Relaxed structures: La3Au2Ag3

Films of La3Au2Ag3 with (10-10) faces were cut to different thicknesses. Each has the bulk's composition, and bare surfaces. Indices refer to the conventional cell of the ordered crystal (P-62m). The in-plane lattice was held at the bulk's, and all atoms relaxed.

The (10-10) surface of La3Au2Ag3 (P-62m), 6.4 Å film, relaxed in r2SCAN:
8
Lattice="7.6023 0 0 0 4.0835 0 0 0 17.9184" pbc="T T F"
La 2.315 0 6.629
Au 7.561 2.042 6.752
Ag 4.693 2.042 7.514
La 6.823 0 8.959
Ag 2.05 2.041 8.959
Ag 4.693 2.042 10.404
Au 7.561 2.042 11.166
La 2.315 0 11.289

The (10-10) surface of La3Au2Ag3 (P-62m), 6.4 Å film, relaxed in PBEsol:
8
Lattice="7.4503 0 0 0 4.0732 0 0 0 17.9184" pbc="T T F"
La 2.294 0 6.681
Au 7.419 2.036 6.812
Ag 4.596 2.037 7.528
La 6.644 0 8.959
Ag 1.989 2.037 8.959
Ag 4.596 2.037 10.39
Au 7.419 2.036 11.106
La 2.294 0 11.237

The (10-10) surface of La3Au2Ag3 (P-62m), 12.9 Å film, relaxed in r2SCAN:
16
Lattice="7.6023 0 0 0 4.0835 0 0 0 24.3668" pbc="T T F"
La 2.33 0 6.49
Au 7.527 2.042 6.54
Ag 4.395 2.042 7.912
La 6.719 0 8.754
Ag 1.78 2.042 8.8
Ag 4.984 2.042 10.668
Au 0.133 2.042 11.087
La 2.543 0 11.209
La 6.344 0 13.158
Au 3.934 2.042 13.279
Ag 1.183 2.042 13.699
La 2.918 0 15.613
Ag 5.581 2.042 15.567
Ag 0.593 2.042 16.455
Au 3.726 2.042 17.826
La 6.131 0 17.877

The (10-10) surface of La3Au2Ag3 (P-62m), 12.9 Å film, relaxed in PBEsol:
16
Lattice="7.4503 0 0 0 4.0732 0 0 0 24.3668" pbc="T T F"
La 2.327 0 6.706
Au 7.434 2.036 6.79
Ag 4.56 2.037 7.622
La 6.622 0 8.878
Ag 2.013 2.037 8.994
Ag 4.605 2.037 10.5
Au 7.421 2.037 11.073
La 2.269 0 11.452
La 5.994 0 12.914
Au 3.696 2.037 13.294
Ag 0.88 2.037 13.866
Ag 5.738 2.037 15.373
La 2.897 0 15.488
Ag 0.835 2.037 16.745
Au 3.709 2.036 17.577
La 6.052 0 17.661

The (10-10) surface of La3Au2Ag3 (P-62m), 19.3 Å film, relaxed in r2SCAN:
24
Lattice="7.6023 0 0 0 4.0835 0 0 0 30.8152" pbc="T T F"
La 2.396 0 6.507
Au 0.025 2.042 6.584
Ag 4.66 2.042 7.506
La 6.813 0 8.733
Ag 2.057 2.042 8.869
Ag 4.694 2.042 10.384
Au 7.562 2.042 10.992
La 2.284 0 11.388
La 6.115 0 12.86
Au 3.774 2.042 13.216
Ag 0.844 2.042 13.909
La 2.913 0 15.408
Ag 5.864 2.042 15.408
Ag 0.844 2.042 16.906
Au 3.774 2.042 17.599
La 6.115 0 17.956
La 2.284 0 19.427
Au 7.562 2.042 19.823
Ag 4.694 2.042 20.431
Ag 2.057 2.042 21.946
La 6.813 0 22.082
Ag 4.66 2.042 23.31
Au 0.025 2.042 24.231
La 2.396 0 24.308

The (10-10) surface of La3Au2Ag3 (P-62m), 19.3 Å film, relaxed in PBEsol:
24
Lattice="7.4503 0 0 0 4.0732 0 0 0 30.8152" pbc="T T F"
La 2.347 0 6.687
Au 0.014 2.037 6.782
Ag 4.577 2.037 7.614
La 6.635 0 8.873
Ag 2.011 2.037 8.988
Ag 4.596 2.037 10.481
Au 7.418 2.037 11.08
La 2.258 0 11.451
La 6.012 0 12.927
Au 3.706 2.037 13.265
Ag 0.84 2.037 13.923
La 2.831 0 15.408
Ag 5.744 2.037 15.408
Ag 0.84 2.037 16.892
Au 3.706 2.037 17.55
La 6.012 0 17.888
La 2.258 0 19.365
Au 7.418 2.037 19.735
Ag 4.596 2.037 20.334
Ag 2.011 2.037 21.828
La 6.635 0 21.942
Ag 4.577 2.037 23.201
Au 0.014 2.037 24.033
La 2.347 0 24.128
